Relaxed structures: InS

In InS, every S atom was replaced by Se or Te. Each began in the structure of InS, and the atoms and the lattice relaxed within its symmetry.

InTe (Immm), relaxed in r2SCAN:
{"group": "Immm", "cell": {"a": 4.452, "b": 4.454, "c": 12.14}, "sites": [["In", "4i", 0, 0, 0.1203], ["Te", "4i", 0, 0, 0.3605]]}

InSe (Pnnm), held on the lattice of InS, relaxed in r2SCAN:
{"group": "Pnnm", "cell": {"a": 4.707, "b": 10.657, "c": 3.963}, "sites": [["In", "4g", 0.1287, 0.1155, 0], ["Se", "4g", 0.0017, 0.6476, 0]]}
